Relaxed structures: Be2Cd2Zn3S7

In Be2Cd2Zn3S7, one Zn atom in 6 (site 3 of 3) was replaced by Al or Ga. All runs used one cell of 28 atoms, in which the atoms and the lattice relaxed.

Be2Cd2Zn3S7 (Cm), relaxed in r2SCAN:
{"group": "Cm", "cell": {"a": 12.573, "b": 3.757, "c": 11.546, "beta": 96.35}, "sites": [["Be", "2a", 0.1416, 0, 0.5727], ["Be", "2a", 0.4393, 0, 0.7149], ["Cd", "2a", 0.2151, 0.5, 0.8405], ["Cd", "2a", 0.3551, 0.5, 0.4503], ["S", "2a", 0.022, 0.5, 0.8846], ["S", "2a", 0.1046, 0, 0.1777], ["S", "2a", 0.1584, 0.5, 0.478], ["S", "2a", 0.268, 0, 0.7129], ["S", "2a", 0.32, 0.5, 0.0381], ["S", "2a", 0.391, 0, 0.3167], ["S", "2a", 0.4861, 0.5, 0.6335], ["Zn", "2a", 0.0693, 0.5, 0.2879], ["Zn", "2a", 0.2824, 0, 0.1434], ["Zn", "2a", 0.4966, 0.5, 0.9989]]}

Be2Cd2Zn3S7 (Cm), relaxed in PBEsol:
{"group": "Cm", "cell": {"a": 12.481, "b": 3.732, "c": 11.454, "beta": 96.33}, "sites": [["Be", "2a", 0.1415, 0, 0.5727], ["Be", "2a", 0.4389, 0, 0.7141], ["Cd", "2a", 0.2151, 0.5, 0.8404], ["Cd", "2a", 0.3549, 0.5, 0.4505], ["S", "2a", 0.0223, 0.5, 0.884], ["S", "2a", 0.1045, 0, 0.1778], ["S", "2a", 0.1586, 0.5, 0.4787], ["S", "2a", 0.2677, 0, 0.7131], ["S", "2a", 0.3201, 0.5, 0.0378], ["S", "2a", 0.391, 0, 0.3172], ["S", "2a", 0.4856, 0.5, 0.6335], ["Zn", "2a", 0.0696, 0.5, 0.2883], ["Zn", "2a", 0.2824, 0, 0.1433], ["Zn", "2a", 0.497, 0.5, 0.9985]]}

Be2Cd2Zn3S7 (Cm), relaxed in r2SCAN+SOC:
{"group": "Cm", "cell": {"a": 12.572, "b": 3.756, "c": 11.544, "beta": 96.35}, "sites": [["Be", "2a", 0.1416, 0, 0.5727], ["Be", "2a", 0.4393, 0, 0.7148], ["Cd", "2a", 0.2151, 0.5, 0.8405], ["Cd", "2a", 0.3551, 0.5, 0.4502], ["S", "2a", 0.0221, 0.5, 0.8846], ["S", "2a", 0.1046, 0, 0.1777], ["S", "2a", 0.1585, 0.5, 0.478], ["S", "2a", 0.268, 0, 0.713], ["S", "2a", 0.32, 0.5, 0.0381], ["S", "2a", 0.391, 0, 0.3167], ["S", "2a", 0.486, 0.5, 0.6334], ["Zn", "2a", 0.0693, 0.5, 0.288], ["Zn", "2a", 0.2824, 0, 0.1434], ["Zn", "2a", 0.4966, 0.5, 0.9989]]}

Be2Cd2Zn3S7 (Cm), relaxed in HSE06:
{"group": "Cm", "cell": {"a": 12.594, "b": 3.768, "c": 11.579, "beta": 96.36}, "sites": [["Be", "2a", 0.1417, 0, 0.5738], ["Be", "2a", 0.4395, 0, 0.714], ["Cd", "2a", 0.2157, 0.5, 0.8396], ["Cd", "2a", 0.3548, 0.5, 0.4505], ["S", "2a", 0.0226, 0.5, 0.8824], ["S", "2a", 0.1042, 0, 0.1779], ["S", "2a", 0.1588, 0.5, 0.4801], ["S", "2a", 0.2683, 0, 0.7131], ["S", "2a", 0.3198, 0.5, 0.0371], ["S", "2a", 0.3904, 0, 0.318], ["S", "2a", 0.4859, 0.5, 0.6332], ["Zn", "2a", 0.0693, 0.5, 0.2892], ["Zn", "2a", 0.2825, 0, 0.1434], ["Zn", "2a", 0.4968, 0.5, 0.9976]]}

Al substituting for Zn (site 3 of 3) in Be2Cd2Zn3S7 (Cm), 1 in 6, relaxed in r2SCAN:
28
Lattice="6.3313 1.8608 -0.0443 -0.0003 7.4435 -0.0114 -1.2257 -3.739 11.5562" pbc="T T T"
S 3.961 1.917 0.373
S 3.959 5.528 0.356
Zn 3.4 7.444 1.467
Zn 3.434 3.727 1.727
S 1.112 -0.004 2.082
S 1.089 3.713 2.074
Al 0.514 5.573 3.261
Zn 0.392 1.868 3.41
S 4.641 7.469 3.391
S 4.472 3.749 3.766
Cd 3.97 1.69 5.257
Cd 3.961 5.823 5.292
S 1.331 5.556 5.392
S 1.416 1.848 5.489
Be 1.099 0.019 6.574
Be 1.109 3.654 6.605
S 5.463 1.852 7.34
S 5.485 5.537 7.363
S 2.58 -0.039 8.116
Be 4.745 -0.034 8.225
S 2.568 3.718 8.179
Be 4.738 3.7 8.247
Cd 1.672 -1.838 9.635
Cd 1.67 1.802 9.599
S -0.802 -1.884 10.262
S -0.804 1.839 10.264
Zn 5.009 -1.886 11.506
Zn 5.01 1.843 11.494

Al substituting for Zn (site 3 of 3) in Be2Cd2Zn3S7 (Cm), 1 in 6, relaxed in PBEsol (doubtful: this method may have relaxed the cell to another structure than the given one):
28
Lattice="6.2751 1.8536 -0.027 -0.0112 7.4515 -0.0141 -1.178 -3.7456 11.4268" pbc="T T T"
S 3.928 1.871 0.403
S 3.929 5.559 0.372
Zn 3.376 7.431 1.548
Zn 3.384 3.727 1.643
S 1.069 3.73 2.047
S 1.091 -0.019 2.057
Zn 0.455 1.859 3.339
Al 0.483 5.581 3.258
S 4.54 7.441 3.542
S 4.478 3.722 3.645
Cd 3.94 1.831 5.205
Cd 3.945 5.616 5.218
S 1.422 1.844 5.438
S 1.372 5.571 5.368
Be 1.113 0.013 6.515
Be 1.116 3.672 6.521
S 5.411 1.837 7.25
S 5.424 5.557 7.261
S 2.563 -0.036 8.062
Be 4.706 -0.03 8.144
S 2.561 3.724 8.073
Be 4.704 3.699 8.141
Cd 1.699 1.838 9.51
Cd 1.697 -1.868 9.55
S -0.766 -1.88 10.131
S -0.764 1.847 10.114
Zn 5.009 -1.896 11.376
Zn 5.008 1.847 11.362

Al substituting for Zn (site 3 of 3) in Be2Cd2Zn3S7 (Cm), 1 in 6, relaxed in r2SCAN+SOC:
28
Lattice="6.3316 1.8601 -0.0446 0.0002 7.4392 -0.0105 -1.2272 -3.7354 11.5557" pbc="T T T"
S 3.966 1.917 0.373
S 3.961 5.522 0.356
Zn 3.403 7.438 1.464
Zn 3.437 3.722 1.732
S 1.116 -0.001 2.081
S 1.091 3.71 2.073
Al 0.52 5.57 3.259
Zn 0.388 1.867 3.412
S 4.65 7.466 3.383
S 4.469 3.744 3.773
Cd 3.964 1.676 5.26
Cd 3.96 5.829 5.287
S 1.331 5.554 5.394
S 1.411 1.849 5.49
Be 1.097 0.021 6.576
Be 1.104 3.654 6.605
S 5.46 1.854 7.339
S 5.479 5.537 7.359
S 2.576 -0.036 8.12
Be 4.742 -0.031 8.224
S 2.563 3.717 8.181
Be 4.734 3.7 8.244
Cd 1.671 -1.835 9.638
Cd 1.669 1.803 9.603
S -0.801 -1.882 10.26
S -0.804 1.84 10.262
Zn 5.012 -1.883 11.505
Zn 5.011 1.844 11.493

Al substituting for Zn (site 3 of 3) in Be2Cd2Zn3S7 (Cm), 1 in 6, relaxed in HSE06:
28
Lattice="6.3485 1.8724 -0.0401 0.0044 7.4741 -0.007 -1.2257 -3.7484 11.5574" pbc="T T T"
S 3.975 1.918 0.377
S 3.976 5.557 0.352
Zn 3.434 7.47 1.5
Zn 3.441 3.745 1.721
S 1.117 -0.013 2.095
S 1.087 3.742 2.085
Al 0.52 5.599 3.282
Zn 0.403 1.877 3.423
S 4.665 7.503 3.449
S 4.485 3.765 3.771
Cd 3.968 1.728 5.267
Cd 3.967 5.815 5.291
S 1.347 5.58 5.415
S 1.421 1.861 5.518
Be 1.108 0.024 6.588
Be 1.107 3.675 6.619
S 5.474 1.869 7.331
S 5.49 5.574 7.352
S 2.587 -0.032 8.128
Be 4.753 -0.021 8.213
S 2.575 3.744 8.184
Be 4.753 3.728 8.236
Cd 1.689 -1.839 9.64
Cd 1.687 1.822 9.597
S -0.793 -1.887 10.235
S -0.792 1.855 10.235
Zn 5.033 -1.888 11.498
Zn 5.036 1.865 11.482

Ga substituting for Zn (site 3 of 3) in Be2Cd2Zn3S7 (Cm), 1 in 6, relaxed in r2SCAN:
28
Lattice="6.254 1.8812 -0.0394 -0.0083 7.5522 -0.0203 -1.1937 -3.8057 11.6529" pbc="T T T"
S 3.974 1.888 0.395
S 3.935 5.653 0.439
Zn 3.361 3.747 1.63
Zn 3.395 7.573 1.624
S 1.102 0.12 1.955
S 1.07 3.683 1.979
Ga 0.69 5.688 3.318
Zn 0.497 1.884 3.367
S 4.471 3.749 3.649
S 4.564 7.523 3.626
Cd 3.908 1.854 5.198
Cd 3.904 5.646 5.195
S 1.398 1.855 5.562
S 1.424 5.623 5.716
Be 1.075 -0.019 6.718
Be 1.07 3.73 6.72
S 5.289 1.868 7.325
S 5.282 5.62 7.328
S 2.48 -0.005 8.317
Be 4.62 -0.02 8.265
S 2.473 3.719 8.325
Be 4.612 3.738 8.29
Cd 1.699 -1.911 9.773
Cd 1.681 1.855 9.819
S -0.792 -1.893 10.228
S -0.809 1.861 10.284
Zn 5.026 -1.873 11.52
Zn 4.99 1.835 11.538

Ga substituting for Zn (site 3 of 3) in Be2Cd2Zn3S7 (Cm), 1 in 6, relaxed in PBEsol:
28
Lattice="6.2162 1.8697 -0.0377 -0.007 7.5016 -0.0186 -1.1853 -3.778 11.5509" pbc="T T T"
S 3.952 1.874 0.387
S 3.917 5.616 0.433
Zn 3.343 3.722 1.615
Zn 3.374 7.522 1.611
S 1.095 0.118 1.944
S 1.066 3.658 1.968
Zn 0.495 1.871 3.348
Ga 0.678 5.65 3.296
S 4.444 3.727 3.625
S 4.523 7.476 3.607
Cd 3.879 1.847 5.159
Cd 3.881 5.61 5.157
S 1.39 1.846 5.523
S 1.418 5.587 5.668
Be 1.069 -0.012 6.656
Be 1.065 3.703 6.66
S 5.256 1.858 7.262
S 5.251 5.586 7.268
S 2.466 -0.003 8.244
Be 4.593 -0.017 8.183
Be 4.586 3.715 8.211
S 2.46 3.697 8.253
Cd 1.689 -1.896 9.685
Cd 1.674 1.845 9.733
S -0.78 -1.879 10.132
S -0.794 1.849 10.19
Zn 5.003 -1.86 11.417
Zn 4.968 1.825 11.436

Ga substituting for Zn (site 3 of 3) in Be2Cd2Zn3S7 (Cm), 1 in 6, relaxed in r2SCAN+SOC:
28
Lattice="6.2541 1.8814 -0.0402 -0.0077 7.5509 -0.021 -1.195 -3.8063 11.6517" pbc="T T T"
S 3.976 1.888 0.392
S 3.937 5.653 0.438
Zn 3.362 3.746 1.627
Zn 3.395 7.573 1.621
S 1.103 0.121 1.955
S 1.07 3.683 1.978
Ga 0.688 5.687 3.317
Zn 0.494 1.884 3.366
S 4.469 3.752 3.648
S 4.562 7.526 3.624
Cd 3.905 1.858 5.197
Cd 3.906 5.65 5.193
S 1.396 1.853 5.56
S 1.425 5.621 5.715
Be 1.074 -0.022 6.716
Be 1.07 3.726 6.72
S 5.288 1.866 7.322
S 5.282 5.617 7.328
S 2.479 -0.005 8.316
Be 4.619 -0.021 8.263
S 2.472 3.715 8.324
Be 4.612 3.735 8.288
Cd 1.699 -1.912 9.771
Cd 1.679 1.853 9.82
S -0.791 -1.894 10.226
S -0.809 1.858 10.282
Zn 5.028 -1.875 11.519
Zn 4.99 1.833 11.537

Ga substituting for Zn (site 3 of 3) in Be2Cd2Zn3S7 (Cm), 1 in 6, relaxed in HSE06:
28
Lattice="6.2646 1.8892 -0.039 -0.005 7.5731 -0.015 -1.1988 -3.8086 11.6787" pbc="T T T"
S 3.976 1.897 0.383
S 3.94 5.67 0.428
Zn 3.368 3.76 1.638
Zn 3.4 7.595 1.628
S 1.095 0.116 1.974
S 1.064 3.693 1.99
Ga 0.684 5.697 3.338
Zn 0.493 1.89 3.394
S 4.467 3.771 3.681
S 4.564 7.554 3.652
Cd 3.911 1.867 5.218
Cd 3.907 5.674 5.217
S 1.404 1.868 5.601
S 1.426 5.651 5.745
Be 1.077 -0.012 6.745
Be 1.075 3.747 6.749
S 5.299 1.881 7.343
S 5.294 5.644 7.348
S 2.489 0.004 8.337
Be 4.632 -0.013 8.276
S 2.483 3.737 8.346
Be 4.625 3.756 8.304
Cd 1.709 -1.909 9.78
Cd 1.688 1.868 9.831
S -0.782 -1.897 10.228
S -0.802 1.871 10.288
Zn 5.036 -1.871 11.539
Zn 5.001 1.843 11.553
